Relaxed structures: TaMoSe4

Sheets with different numbers of (100) layers were taken from layered TaMoSe4, stacked as in the bulk. Indices refer to the conventional cell of the ordered crystal (C2/m). On the hexagonal axes of the simpler crystal in which Mo and Ta aren't told apart, (100) is of the type {0001}. Each sheet stands free in vacuum, and its atoms and in-plane lattice relaxed.

A sheet of TaMoSe4 (C2/m), 1 layer, relaxed in PBE+D3(BJ):
6
Lattice="5.8339 0 0 0 3.365 0 0 0 16.3662" pbc="T T F"
Se 3.88 0 6.516
Se 1.013 1.682 6.501
Mo 1.936 0 8.184
Ta 4.898 1.682 8.184
Se 3.88 0 9.852
Se 1.013 1.682 9.866

A sheet of TaMoSe4 (C2/m), 2 layers, relaxed in PBE+D3(BJ):
12
Lattice="5.826 0 0 0 3.3567 0 0 0 22.6487" pbc="T T F"
Se 3.866 0 6.487
Se 1.001 1.678 6.508
Mo 1.948 0 8.182
Ta 4.855 1.678 8.176
Se 0.999 1.678 9.841
Se 3.871 0 9.855
Se 1.945 0 12.808
Se 4.899 1.678 12.794
Ta 3.915 0 14.472
Mo 0.996 1.678 14.467
Se 1.943 0 16.14
Se 4.904 1.678 16.161

A sheet of TaMoSe4 (C2/m), 3 layers, relaxed in PBE+D3(BJ):
18
Lattice="5.8195 0 0 0 3.3536 0 0 0 28.9341" pbc="T T F"
Se 3.866 0 6.474
Se 1.005 1.677 6.492
Mo 1.948 0 8.171
Ta 4.858 1.677 8.165
Se 3.871 0 9.843
Se 1.001 1.677 9.832
Se 1.938 0 12.795
Se 4.894 1.677 12.787
Ta 3.898 0 14.463
Mo 0.999 1.677 14.463
Se 1.939 0 16.132
Se 4.895 1.677 16.143
Se 3.945 0 19.094
Se 0.993 1.677 19.103
Ta 2.003 0 20.773
Mo 4.874 1.677 20.765
Se 3.952 0 22.455
Se 0.988 1.677 22.452
